Relaxed structures: PdNiCu4

The outermost plane of Cu on both faces of a (110) film of PdNiCu4 was replaced by Zn, Ag or Au. The film has 30 atoms in its cell. They relaxed, at the in-plane lattice that an earlier step gave it.

A (110) film of PdNiCu4, about 9 Å thick, relaxed in PBEsol:
30
Lattice="10.0754 0 0 0 3.7364 0 0 0 20.4939" pbc="T T F"
Pd 5.038 0 6.343
Cu 3.166 1.868 6.541
Cu 6.909 1.868 6.541
Cu 1.529 0 6.619
Cu 8.546 0 6.619
Ni 0 1.868 6.738
Cu 3.275 0 8.322
Cu 6.8 0 8.322
Pd 5.038 1.868 8.287
Cu 1.64 1.868 8.448
Cu 8.435 1.868 8.448
Ni 0 0 8.471
Cu 1.663 0 10.247
Pd 5.038 0 10.247
Cu 8.413 0 10.247
Ni 0 1.868 10.247
Cu 3.294 1.868 10.247
Cu 6.782 1.868 10.247
Ni 0 0 12.022
Cu 1.64 1.868 12.046
Cu 8.435 1.868 12.046
Cu 3.275 0 12.172
Cu 6.8 0 12.172
Pd 5.038 1.868 12.207
Ni 0 1.868 13.756
Cu 1.529 0 13.875
Cu 8.546 0 13.875
Cu 3.166 1.868 13.953
Cu 6.909 1.868 13.953
Pd 5.038 0 14.151

A (110) film of PdNiCu4, about 9 Å thick, relaxed in r2SCAN:
30
Lattice="10.0754 0 0 0 3.7364 0 0 0 20.4939" pbc="T T F"
Pd 5.038 0 6.277
Cu 3.151 1.868 6.508
Cu 6.924 1.868 6.508
Cu 1.519 0 6.593
Cu 8.557 0 6.593
Ni 0 1.868 6.717
Cu 3.275 0 8.297
Cu 6.8 0 8.297
Pd 5.038 1.868 8.256
Cu 1.64 1.868 8.436
Cu 8.436 1.868 8.436
Ni 0 0 8.464
Cu 1.666 0 10.247
Pd 5.038 0 10.247
Cu 8.41 0 10.247
Ni 0 1.868 10.247
Cu 3.293 1.868 10.247
Cu 6.783 1.868 10.247
Ni 0 0 12.029
Cu 1.64 1.868 12.058
Cu 8.436 1.868 12.058
Cu 3.275 0 12.196
Cu 6.8 0 12.196
Pd 5.038 1.868 12.238
Ni 0 1.868 13.777
Cu 1.519 0 13.901
Cu 8.557 0 13.901
Cu 3.151 1.868 13.986
Cu 6.924 1.868 13.986
Pd 5.038 0 14.217

A (110) film of PdNiCu4, about 9 Å thick, with Zn for the outermost Cu, relaxed in PBEsol:
30
Lattice="10.0754 0 0 0 3.7364 0 0 0 20.81" pbc="T T F"
Pd 5.038 0 6.458
Zn 3.281 1.868 6.602
Zn 6.794 1.868 6.602
Zn 1.495 0 6.69
Zn 8.58 0 6.69
Ni 0 1.868 6.853
Cu 3.269 0 8.495
Cu 6.806 0 8.495
Pd 5.038 1.868 8.454
Ni 0 0 8.625
Cu 1.639 1.868 8.599
Cu 8.436 1.868 8.599
Cu 1.66 0 10.405
Pd 5.038 0 10.405
Cu 8.416 0 10.405
Ni 0 1.868 10.405
Cu 3.283 1.868 10.405
Cu 6.793 1.868 10.405
Ni 0 0 12.185
Cu 1.639 1.868 12.211
Cu 8.436 1.868 12.211
Cu 3.269 0 12.315
Cu 6.806 0 12.315
Pd 5.038 1.868 12.356
Ni 0 1.868 13.957
Zn 1.495 0 14.12
Zn 8.58 0 14.12
Zn 3.281 1.868 14.208
Zn 6.794 1.868 14.208
Pd 5.038 0 14.352

A (110) film of PdNiCu4, about 9 Å thick, with Zn for the outermost Cu, relaxed in r2SCAN:
30
Lattice="10.0754 0 0 0 3.7364 0 0 0 20.81" pbc="T T F"
Pd 5.038 0 6.403
Zn 3.276 1.868 6.572
Zn 6.8 1.868 6.572
Zn 1.49 0 6.659
Zn 8.586 0 6.659
Ni 0 1.868 6.817
Pd 5.038 1.868 8.431
Cu 3.261 0 8.477
Cu 6.814 0 8.477
Ni 0 0 8.61
Cu 1.633 1.868 8.583
Cu 8.442 1.868 8.583
Cu 1.656 0 10.405
Pd 5.038 0 10.405
Cu 8.42 0 10.405
Ni 0 1.868 10.405
Cu 3.274 1.868 10.405
Cu 6.801 1.868 10.405
Ni 0 0 12.2
Cu 1.633 1.868 12.227
Cu 8.442 1.868 12.227
Cu 3.261 0 12.333
Cu 6.814 0 12.333
Pd 5.038 1.868 12.379
Ni 0 1.868 13.993
Zn 1.49 0 14.151
Zn 8.586 0 14.151
Zn 3.276 1.868 14.238
Zn 6.8 1.868 14.238
Pd 5.038 0 14.407

A (110) film of PdNiCu4, about 9 Å thick, with Ag for the outermost Cu, relaxed in PBEsol:
30
Lattice="10.0754 0 0 0 3.7364 0 0 0 20.81" pbc="T T F"
Ag 1.41 0 6.367
Ag 8.665 0 6.367
Ag 3.225 1.868 6.368
Ag 6.851 1.868 6.368
Pd 5.038 0 6.486
Ni 0 1.868 7.101
Cu 3.266 0 8.446
Cu 6.809 0 8.446
Pd 5.038 1.868 8.441
Cu 1.713 1.868 8.646
Cu 8.363 1.868 8.646
Ni 0 0 8.651
Cu 1.686 0 10.405
Pd 5.038 0 10.405
Cu 8.389 0 10.405
Ni 0 1.868 10.405
Cu 3.341 1.868 10.405
Cu 6.735 1.868 10.405
Ni 0 0 12.159
Cu 1.713 1.868 12.164
Cu 8.363 1.868 12.164
Cu 3.266 0 12.364
Cu 6.809 0 12.364
Pd 5.038 1.868 12.37
Ni 0 1.868 13.709
Pd 5.038 0 14.324
Ag 1.41 0 14.443
Ag 8.665 0 14.443
Ag 3.225 1.868 14.442
Ag 6.851 1.868 14.442

A (110) film of PdNiCu4, about 9 Å thick, with Ag for the outermost Cu, relaxed in r2SCAN:
30
Lattice="10.0754 0 0 0 3.7364 0 0 0 20.81" pbc="T T F"
Ag 1.342 0 5.83
Ag 8.733 0 5.83
Pd 5.038 0 6.471
Ag 3.114 1.868 6.473
Ag 6.962 1.868 6.473
Ni 0 1.868 6.954
Pd 5.038 1.868 8.449
Ni 0 0 8.484
Cu 3.221 0 8.48
Cu 6.854 0 8.48
Cu 1.626 1.868 8.642
Cu 8.449 1.868 8.642
Cu 1.597 0 10.405
Pd 5.038 0 10.405
Cu 8.478 0 10.405
Ni 0 1.868 10.405
Cu 3.285 1.868 10.405
Cu 6.791 1.868 10.405
Cu 1.626 1.868 12.168
Cu 8.449 1.868 12.168
Ni 0 0 12.326
Cu 3.221 0 12.33
Cu 6.854 0 12.33
Pd 5.038 1.868 12.361
Ni 0 1.868 13.856
Pd 5.038 0 14.339
Ag 3.114 1.868 14.337
Ag 6.962 1.868 14.337
Ag 1.342 0 14.98
Ag 8.733 0 14.98

A (110) film of PdNiCu4, about 9 Å thick, with Au for the outermost Cu, relaxed in PBEsol:
30
Lattice="10.0754 0 0 0 3.7364 0 0 0 20.81" pbc="T T F"
Au 3.258 1.868 6.33
Au 6.817 1.868 6.33
Pd 5.038 0 6.441
Au 1.441 0 6.475
Au 8.635 0 6.475
Ni 0 1.868 7.003
Pd 5.038 1.868 8.44
Cu 3.28 0 8.451
Cu 6.796 0 8.451
Cu 1.695 1.868 8.634
Cu 8.381 1.868 8.634
Ni 0 0 8.678
Cu 1.7 0 10.405
Pd 5.038 0 10.405
Cu 8.376 0 10.405
Ni 0 1.868 10.405
Cu 3.331 1.868 10.405
Cu 6.745 1.868 10.405
Ni 0 0 12.132
Cu 1.695 1.868 12.176
Cu 8.381 1.868 12.176
Cu 3.28 0 12.359
Cu 6.796 0 12.359
Pd 5.038 1.868 12.37
Ni 0 1.868 13.807
Au 1.441 0 14.335
Au 8.635 0 14.335
Pd 5.038 0 14.369
Au 3.258 1.868 14.48
Au 6.817 1.868 14.48

A (110) film of PdNiCu4, about 9 Å thick, with Au for the outermost Cu, relaxed in r2SCAN:
30
Lattice="10.0754 0 0 0 3.7364 0 0 0 20.81" pbc="T T F"
Au 3.258 1.868 6.221
Au 6.818 1.868 6.221
Au 1.437 0 6.449
Pd 5.038 0 6.367
Au 8.638 0 6.449
Ni 0 1.868 7.017
Cu 3.286 0 8.426
Cu 6.79 0 8.426
Pd 5.038 1.868 8.395
Cu 1.706 1.868 8.636
Cu 8.369 1.868 8.636
Ni 0 0 8.682
Cu 1.713 0 10.405
Pd 5.038 0 10.405
Cu 8.362 0 10.405
Ni 0 1.868 10.405
Cu 3.345 1.868 10.405
Cu 6.73 1.868 10.405
Ni 0 0 12.128
Cu 1.706 1.868 12.174
Cu 8.369 1.868 12.174
Cu 3.286 0 12.384
Cu 6.79 0 12.384
Pd 5.038 1.868 12.415
Ni 0 1.868 13.793
Au 1.437 0 14.361
Pd 5.038 0 14.443
Au 8.638 0 14.361
Au 3.258 1.868 14.589
Au 6.818 1.868 14.589
